Relaxed structures: Ta3Nb2CrC6

In Ta3Nb2CrC6, one Cr atom in 4 was replaced by Mn, Fe or Ni. All runs used one cell of 48 atoms, in which the atoms and the lattice relaxed.

Ta3Nb2CrC6 (P3m1), spin-polarized, relaxed in r2SCAN+rVV10:
{"group": "P3m1", "cell": {"a": 3.145, "c": 15.124}, "sites": [["C", "1a", 0, 0, 0.091], ["C", "1a", 0, 0, 0.5795], ["C", "1b", "1/3", "2/3", 0.2428], ["C", "1b", "1/3", "2/3", 0.752], ["C", "1c", "2/3", "1/3", 0.41], ["C", "1c", "2/3", "1/3", 0.9246], ["Cr", "1c", "2/3", "1/3", 0.167], ["Nb", "1a", 0, 0, 0.8367], ["Nb", "1c", "2/3", "1/3", 0.6666], ["Ta", "1a", 0, 0, 0.3232], ["Ta", "1b", "1/3", "2/3", 0.0102], ["Ta", "1b", "1/3", "2/3", 0.4963]]}

Ta3Nb2CrC6 (P3m1), spin-polarized, relaxed in HSEsol:
{"group": "P3m1", "cell": {"a": 3.123, "c": 15.013}, "sites": [["C", "1a", 0, 0, 0.2481], ["C", "1a", 0, 0, 0.7568], ["C", "1b", "1/3", "2/3", 0.0764], ["C", "1b", "1/3", "2/3", 0.5895], ["C", "1c", "2/3", "1/3", 0.4196], ["C", "1c", "2/3", "1/3", 0.9098], ["Cr", "1b", "1/3", "2/3", 0.8331], ["Nb", "1b", "1/3", "2/3", 0.333], ["Nb", "1c", "2/3", "1/3", 0.1639], ["Ta", "1a", 0, 0, 0.503], ["Ta", "1a", 0, 0, 0.9905], ["Ta", "1c", "2/3", "1/3", 0.6764]]}

Ta3Nb2CrC6 (P3m1), spin-polarized, relaxed in HSE06:
{"group": "P3m1", "cell": {"a": 3.139, "c": 15.116}, "sites": [["C", "1a", 0, 0, 0.2483], ["C", "1a", 0, 0, 0.7558], ["C", "1b", "1/3", "2/3", 0.4194], ["C", "1b", "1/3", "2/3", 0.9108], ["C", "1c", "2/3", "1/3", 0.0769], ["C", "1c", "2/3", "1/3", 0.5889], ["Cr", "1c", "2/3", "1/3", 0.8332], ["Nb", "1b", "1/3", "2/3", 0.1643], ["Nb", "1c", "2/3", "1/3", 0.3329], ["Ta", "1a", 0, 0, 0.5025], ["Ta", "1a", 0, 0, 0.9914], ["Ta", "1b", "1/3", "2/3", 0.6755]]}

Mn substituting for Cr in Ta3Nb2CrC6 (P3m1), 1 in 4, spin-polarized, relaxed in r2SCAN:
{"group": "P3m1", "cell": {"a": 6.297, "c": 15.153}, "sites": [["C", "1a", 0, 0, 0.0755], ["C", "1a", 0, 0, 0.5898], ["C", "1b", "1/3", "2/3", 0.2482], ["C", "1b", "1/3", "2/3", 0.7568], ["C", "1c", "2/3", "1/3", 0.4204], ["C", "1c", "2/3", "1/3", 0.9094], ["C", "3d", 0.0008, 0.5004, 0.0753], ["C", "3d", 0.166, 0.332, 0.9089], ["C", "3d", 0.1668, 0.3336, 0.4204], ["C", "3d", 0.3319, 0.1659, 0.7573], ["C", "3d", 0.3335, 0.1667, 0.248], ["C", "3d", 0.5003, 0.0006, 0.59], ["Cr", "3d", 0.0001, 0.5001, 0.833], ["Mn", "1a", 0, 0, 0.8332], ["Nb", "1a", 0, 0, 0.3334], ["Nb", "1c", "2/3", "1/3", 0.1627], ["Nb", "3d", 0.1666, 0.3332, 0.1634], ["Nb", "3d", 0.5004, 0.0008, 0.3333], ["Ta", "1b", "1/3", "2/3", 0.504], ["Ta", "1b", "1/3", "2/3", 0.9903], ["Ta", "1c", "2/3", "1/3", 0.6765], ["Ta", "3d", 0.1669, 0.3338, 0.6762], ["Ta", "3d", 0.3336, 0.1668, 0.9904], ["Ta", "3d", 0.3339, 0.167, 0.5036]]}

Mn substituting for Cr in Ta3Nb2CrC6 (P3m1), 1 in 4, spin-polarized, relaxed in PBEsol:
{"group": "P3m1", "cell": {"a": 6.251, "c": 14.971}, "sites": [["C", "1a", 0, 0, 0.0736], ["C", "1a", 0, 0, 0.592], ["C", "1b", "1/3", "2/3", 0.2473], ["C", "1b", "1/3", "2/3", 0.7614], ["C", "1c", "2/3", "1/3", 0.4207], ["C", "1c", "2/3", "1/3", 0.9052], ["C", "3d", 0.0002, 0.5001, 0.0736], ["C", "3d", 0.1663, 0.3326, 0.9049], ["C", "3d", 0.1668, 0.3336, 0.4206], ["C", "3d", 0.3326, 0.1663, 0.7617], ["C", "3d", 0.3336, 0.1668, 0.2473], ["C", "3d", 0.5001, 0.0001, 0.5921], ["Cr", "3d", 0.0003, 0.5001, 0.8329], ["Mn", "1a", 0, 0, 0.8328], ["Nb", "1a", 0, 0, 0.3334], ["Nb", "1c", "2/3", "1/3", 0.1616], ["Nb", "3d", 0.1665, 0.3331, 0.1623], ["Nb", "3d", 0.5, 0.0001, 0.3333], ["Ta", "1b", "1/3", "2/3", 0.5051], ["Ta", "1b", "1/3", "2/3", 0.988], ["Ta", "1c", "2/3", "1/3", 0.679], ["Ta", "3d", 0.1664, 0.3328, 0.6797], ["Ta", "3d", 0.3328, 0.1664, 0.987], ["Ta", "3d", 0.3332, 0.1666, 0.5046]]}

Mn substituting for Cr in Ta3Nb2CrC6 (P3m1), 1 in 4, spin-polarized, relaxed in r2SCAN+rVV10:
{"group": "P3m1", "cell": {"a": 6.286, "c": 15.118}, "sites": [["C", "1a", 0, 0, 0.0753], ["C", "1a", 0, 0, 0.59], ["C", "1b", "1/3", "2/3", 0.2482], ["C", "1b", "1/3", "2/3", 0.7572], ["C", "1c", "2/3", "1/3", 0.4205], ["C", "1c", "2/3", "1/3", 0.9091], ["C", "3d", 0.0008, 0.5004, 0.0752], ["C", "3d", 0.1659, 0.3318, 0.9085], ["C", "3d", 0.1668, 0.3336, 0.4205], ["C", "3d", 0.3317, 0.1659, 0.7577], ["C", "3d", 0.3335, 0.1668, 0.248], ["C", "3d", 0.5003, 0.0006, 0.5902], ["Cr", "3d", 0, 0.5, 0.833], ["Mn", "1a", 0, 0, 0.8331], ["Nb", "1a", 0, 0, 0.3335], ["Nb", "1c", "2/3", "1/3", 0.1627], ["Nb", "3d", 0.1666, 0.3332, 0.1633], ["Nb", "3d", 0.5004, 0.0008, 0.3334], ["Ta", "1b", "1/3", "2/3", 0.5041], ["Ta", "1b", "1/3", "2/3", 0.9899], ["Ta", "1c", "2/3", "1/3", 0.6767], ["Ta", "3d", 0.1669, 0.3337, 0.6764], ["Ta", "3d", 0.3336, 0.1668, 0.9901], ["Ta", "3d", 0.3339, 0.1669, 0.5037]]}

Mn substituting for Cr in Ta3Nb2CrC6 (P3m1), 1 in 4, spin-polarized, relaxed in HSEsol:
{"group": "P3m1", "cell": {"a": 6.246, "c": 15.019}, "sites": [["C", "1a", 0, 0, 0.076], ["C", "1a", 0, 0, 0.5889], ["C", "1b", "1/3", "2/3", 0.2487], ["C", "1b", "1/3", "2/3", 0.7566], ["C", "1c", "2/3", "1/3", 0.4199], ["C", "1c", "2/3", "1/3", 0.9102], ["C", "3d", 0.0012, 0.5006, 0.0766], ["C", "3d", 0.1663, 0.3326, 0.9096], ["C", "3d", 0.1669, 0.3339, 0.4193], ["C", "3d", 0.3318, 0.1659, 0.7569], ["C", "3d", 0.333, 0.1665, 0.2481], ["C", "3d", 0.5002, 0.0005, 0.5896], ["Cr", "3d", 0.0002, 0.5001, 0.8333], ["Mn", "1a", 0, 0, 0.8333], ["Nb", "1a", 0, 0, 0.3337], ["Nb", "1c", "2/3", "1/3", 0.1627], ["Nb", "3d", 0.1653, 0.3306, 0.1641], ["Nb", "3d", 0.5029, 0.0058, 0.3327], ["Ta", "1b", "1/3", "2/3", 0.5032], ["Ta", "1b", "1/3", "2/3", 0.9914], ["Ta", "1c", "2/3", "1/3", 0.6757], ["Ta", "3d", 0.1673, 0.3346, 0.6753], ["Ta", "3d", 0.3333, 0.1667, 0.9914], ["Ta", "3d", 0.3365, 0.1683, 0.5031]]}

Mn substituting for Cr in Ta3Nb2CrC6 (P3m1), 1 in 4, spin-polarized, relaxed in HSE06:
{"group": "P3m1", "cell": {"a": 6.28, "c": 15.124}, "sites": [["C", "1a", 0, 0, 0.0766], ["C", "1a", 0, 0, 0.5882], ["C", "1b", "1/3", "2/3", 0.2489], ["C", "1b", "1/3", "2/3", 0.7555], ["C", "1c", "2/3", "1/3", 0.4197], ["C", "1c", "2/3", "1/3", 0.9114], ["C", "3d", 0.001, 0.5005, 0.0775], ["C", "3d", 0.1668, 0.3336, 0.9113], ["C", "3d", 0.167, 0.334, 0.419], ["C", "3d", 0.3327, 0.1664, 0.7552], ["C", "3d", 0.3331, 0.1666, 0.2483], ["C", "3d", 0.5002, 0.0003, 0.5887], ["Cr", "3d", 0.0003, 0.5001, 0.8333], ["Mn", "1a", 0, 0, 0.8333], ["Nb", "1a", 0, 0, 0.3336], ["Nb", "1c", "2/3", "1/3", 0.1632], ["Nb", "3d", 0.1649, 0.3299, 0.1647], ["Nb", "3d", 0.5033, 0.0066, 0.3326], ["Ta", "1b", "1/3", "2/3", 0.5026], ["Ta", "1b", "1/3", "2/3", 0.9926], ["Ta", "1c", "2/3", "1/3", 0.6747], ["Ta", "3d", 0.1672, 0.3344, 0.6744], ["Ta", "3d", 0.3332, 0.1666, 0.9923], ["Ta", "3d", 0.3366, 0.1683, 0.5026]]}

Fe substituting for Cr in Ta3Nb2CrC6 (P3m1), 1 in 4, spin-polarized, relaxed in r2SCAN:
{"group": "P3m1", "cell": {"a": 6.299, "c": 15.146}, "sites": [["C", "1a", 0, 0, 0.075], ["C", "1a", 0, 0, 0.5902], ["C", "1b", "1/3", "2/3", 0.2482], ["C", "1b", "1/3", "2/3", 0.7572], ["C", "1c", "2/3", "1/3", 0.4206], ["C", "1c", "2/3", "1/3", 0.9091], ["C", "3d", 0.0003, 0.5001, 0.0755], ["C", "3d", 0.1669, 0.3339, 0.4205], ["C", "3d", 0.1674, 0.3349, 0.9096], ["C", "3d", 0.3338, 0.1669, 0.248], ["C", "3d", 0.3345, 0.1672, 0.7566], ["C", "3d", 0.5001, 0.0003, 0.5899], ["Cr", "3d", 0.0001, 0.5, 0.8331], ["Fe", "1a", 0, 0, 0.8327], ["Nb", "1a", 0, 0, 0.3334], ["Nb", "1c", "2/3", "1/3", 0.1627], ["Nb", "3d", 0.1663, 0.3326, 0.1634], ["Nb", "3d", 0.5007, 0.0014, 0.3333], ["Ta", "1b", "1/3", "2/3", 0.5039], ["Ta", "1b", "1/3", "2/3", 0.9897], ["Ta", "1c", "2/3", "1/3", 0.6773], ["Ta", "3d", 0.1663, 0.3327, 0.677], ["Ta", "3d", 0.3324, 0.1662, 0.9895], ["Ta", "3d", 0.3339, 0.167, 0.5037]]}

Fe substituting for Cr in Ta3Nb2CrC6 (P3m1), 1 in 4, spin-polarized, relaxed in PBEsol:
{"group": "P3m1", "cell": {"a": 6.252, "c": 14.954}, "sites": [["C", "1a", 0, 0, 0.0733], ["C", "1a", 0, 0, 0.5924], ["C", "1b", "1/3", "2/3", 0.2473], ["C", "1b", "1/3", "2/3", 0.7615], ["C", "1c", "2/3", "1/3", 0.4207], ["C", "1c", "2/3", "1/3", 0.9051], ["C", "3d", 0.1664, 0.3328, 0.9046], ["C", "3d", 0.1668, 0.3337, 0.4207], ["C", "3d", 0.333, 0.1665, 0.762], ["C", "3d", 0.3337, 0.1669, 0.2473], ["C", "3d", 0.5, 0, 0.0732], ["C", "3d", 0.5, 0.0001, 0.5924], ["Cr", "3d", 0.0007, 0.5004, 0.8329], ["Fe", "1a", 0, 0, 0.8313], ["Nb", "1a", 0, 0, 0.3335], ["Nb", "1c", "2/3", "1/3", 0.1609], ["Nb", "3d", 0.0001, 0.5001, 0.3333], ["Nb", "3d", 0.1666, 0.3332, 0.1624], ["Ta", "1b", "1/3", "2/3", 0.5055], ["Ta", "1b", "1/3", "2/3", 0.9896], ["Ta", "1c", "2/3", "1/3", 0.6781], ["Ta", "3d", 0.1661, 0.3322, 0.6805], ["Ta", "3d", 0.3321, 0.1661, 0.9863], ["Ta", "3d", 0.333, 0.1665, 0.5046]]}

Fe substituting for Cr in Ta3Nb2CrC6 (P3m1), 1 in 4, spin-polarized, relaxed in r2SCAN+rVV10:
{"group": "P3m1", "cell": {"a": 6.288, "c": 15.109}, "sites": [["C", "1a", 0, 0, 0.0748], ["C", "1a", 0, 0, 0.5903], ["C", "1b", "1/3", "2/3", 0.2481], ["C", "1b", "1/3", "2/3", 0.7576], ["C", "1c", "2/3", "1/3", 0.4206], ["C", "1c", "2/3", "1/3", 0.9087], ["C", "3d", 0.0004, 0.5002, 0.0752], ["C", "3d", 0.167, 0.3339, 0.4205], ["C", "3d", 0.1673, 0.3346, 0.909], ["C", "3d", 0.3338, 0.1669, 0.2479], ["C", "3d", 0.3343, 0.1671, 0.7571], ["C", "3d", 0.5001, 0.0003, 0.5902], ["Cr", "3d", 0.0001, 0.5, 0.8331], ["Fe", "1a", 0, 0, 0.8327], ["Nb", "1a", 0, 0, 0.3335], ["Nb", "1c", "2/3", "1/3", 0.1623], ["Nb", "3d", 0.1662, 0.3325, 0.1633], ["Nb", "3d", 0.5007, 0.0014, 0.3334], ["Ta", "1b", "1/3", "2/3", 0.5042], ["Ta", "1b", "1/3", "2/3", 0.9897], ["Ta", "1c", "2/3", "1/3", 0.6774], ["Ta", "3d", 0.1663, 0.3326, 0.6773], ["Ta", "3d", 0.3323, 0.1662, 0.9892], ["Ta", "3d", 0.3339, 0.1669, 0.5038]]}

Fe substituting for Cr in Ta3Nb2CrC6 (P3m1), 1 in 4, spin-polarized, relaxed in HSE06:
{"group": "P3m1", "cell": {"a": 6.281, "c": 15.146}, "sites": [["C", "1a", 0, 0, 0.0765], ["C", "1a", 0, 0, 0.5882], ["C", "1b", "1/3", "2/3", 0.2488], ["C", "1b", "1/3", "2/3", 0.7557], ["C", "1c", "2/3", "1/3", 0.4199], ["C", "1c", "2/3", "1/3", 0.9112], ["C", "3d", 0.0007, 0.5004, 0.5882], ["C", "3d", 0.1667, 0.3335, 0.419], ["C", "3d", 0.1682, 0.3365, 0.9127], ["C", "3d", 0.3325, 0.1663, 0.2483], ["C", "3d", 0.3357, 0.1678, 0.7539], ["C", "3d", 0.5001, 0.0001, 0.0781], ["Cr", "3d", 0.0002, 0.5001, 0.8333], ["Fe", "1a", 0, 0, 0.8329], ["Nb", "1a", 0, 0, 0.3337], ["Nb", "1c", "2/3", "1/3", 0.1646], ["Nb", "3d", 0.165, 0.33, 0.1648], ["Nb", "3d", 0.5034, 0.0069, 0.3324], ["Ta", "1b", "1/3", "2/3", 0.5009], ["Ta", "1b", "1/3", "2/3", 0.9911], ["Ta", "1c", "2/3", "1/3", 0.6765], ["Ta", "3d", 0.1669, 0.3339, 0.6748], ["Ta", "3d", 0.3325, 0.1663, 0.9919], ["Ta", "3d", 0.3368, 0.1684, 0.5027]]}

Ni substituting for Cr in Ta3Nb2CrC6 (P3m1), 1 in 4, spin-polarized, relaxed in r2SCAN:
{"group": "P3m1", "cell": {"a": 6.301, "c": 15.146}, "sites": [["C", "1a", 0, 0, 0.0752], ["C", "1a", 0, 0, 0.5902], ["C", "1b", "1/3", "2/3", 0.248], ["C", "1b", "1/3", "2/3", 0.7574], ["C", "1c", "2/3", "1/3", 0.4204], ["C", "1c", "2/3", "1/3", 0.9087], ["C", "3d", 0, 0.5, 0.5899], ["C", "3d", 0.1669, 0.3338, 0.4205], ["C", "3d", 0.1678, 0.3357, 0.9103], ["C", "3d", 0.3341, 0.167, 0.2481], ["C", "3d", 0.3353, 0.1677, 0.7561], ["C", "3d", 0.5001, 0.0002, 0.0754], ["Cr", "3d", 0.0001, 0.5001, 0.8329], ["Nb", "1a", 0, 0, 0.3331], ["Nb", "1c", "2/3", "1/3", 0.1627], ["Nb", "3d", 0.0009, 0.5005, 0.3333], ["Nb", "3d", 0.167, 0.3339, 0.1635], ["Ni", "1a", 0, 0, 0.8337], ["Ta", "1b", "1/3", "2/3", 0.5045], ["Ta", "1b", "1/3", "2/3", 0.9914], ["Ta", "1c", "2/3", "1/3", 0.675], ["Ta", "3d", 0.1662, 0.3324, 0.6776], ["Ta", "3d", 0.3326, 0.1663, 0.989], ["Ta", "3d", 0.333, 0.1665, 0.5034]]}

Ni substituting for Cr in Ta3Nb2CrC6 (P3m1), 1 in 4, spin-polarized, relaxed in PBEsol:
{"group": "P3m1", "cell": {"a": 6.259, "c": 14.931}, "sites": [["C", "1a", 0, 0, 0.0732], ["C", "1a", 0, 0, 0.5924], ["C", "1b", "1/3", "2/3", 0.2472], ["C", "1b", "1/3", "2/3", 0.7616], ["C", "1c", "2/3", "1/3", 0.4207], ["C", "1c", "2/3", "1/3", 0.9049], ["C", "3d", 0.0002, 0.5001, 0.5924], ["C", "3d", 0.167, 0.334, 0.4207], ["C", "3d", 0.1677, 0.3354, 0.9046], ["C", "3d", 0.3341, 0.167, 0.2472], ["C", "3d", 0.335, 0.1675, 0.7619], ["C", "3d", 0.5001, 0.0001, 0.0732], ["Cr", "3d", 0.5002, 0.0003, 0.8327], ["Nb", "1a", 0, 0, 0.3333], ["Nb", "1c", "2/3", "1/3", 0.1599], ["Nb", "3d", 0.0001, 0.5001, 0.3333], ["Nb", "3d", 0.1667, 0.3334, 0.1623], ["Ni", "1a", 0, 0, 0.8342], ["Ta", "1b", "1/3", "2/3", 0.5069], ["Ta", "1b", "1/3", "2/3", 0.99], ["Ta", "1c", "2/3", "1/3", 0.6765], ["Ta", "3d", 0.166, 0.3319, 0.6806], ["Ta", "3d", 0.3321, 0.166, 0.9861], ["Ta", "3d", 0.3333, 0.1667, 0.5047]]}

Ni substituting for Cr in Ta3Nb2CrC6 (P3m1), 1 in 4, spin-polarized, relaxed in r2SCAN+rVV10:
{"group": "P3m1", "cell": {"a": 6.29, "c": 15.112}, "sites": [["C", "1a", 0, 0, 0.0751], ["C", "1a", 0, 0, 0.5904], ["C", "1b", "1/3", "2/3", 0.2479], ["C", "1b", "1/3", "2/3", 0.7577], ["C", "1c", "2/3", "1/3", 0.4204], ["C", "1c", "2/3", "1/3", 0.9084], ["C", "3d", 0.1669, 0.3338, 0.4206], ["C", "3d", 0.1677, 0.3355, 0.9098], ["C", "3d", 0.3341, 0.167, 0.248], ["C", "3d", 0.3352, 0.1676, 0.7565], ["C", "3d", 0.5, 0.0001, 0.59], ["C", "3d", 0.5001, 0.0002, 0.0753], ["Cr", "3d", 0.0001, 0.5, 0.8329], ["Nb", "1a", 0, 0, 0.3331], ["Nb", "1c", "2/3", "1/3", 0.1626], ["Nb", "3d", 0.0014, 0.5007, 0.3334], ["Nb", "3d", 0.1672, 0.3343, 0.1634], ["Ni", "1a", 0, 0, 0.8337], ["Ta", "1b", "1/3", "2/3", 0.5047], ["Ta", "1b", "1/3", "2/3", 0.9913], ["Ta", "1c", "2/3", "1/3", 0.675], ["Ta", "3d", 0.1662, 0.3324, 0.6777], ["Ta", "3d", 0.3327, 0.1664, 0.9889], ["Ta", "3d", 0.3329, 0.1664, 0.5035]]}
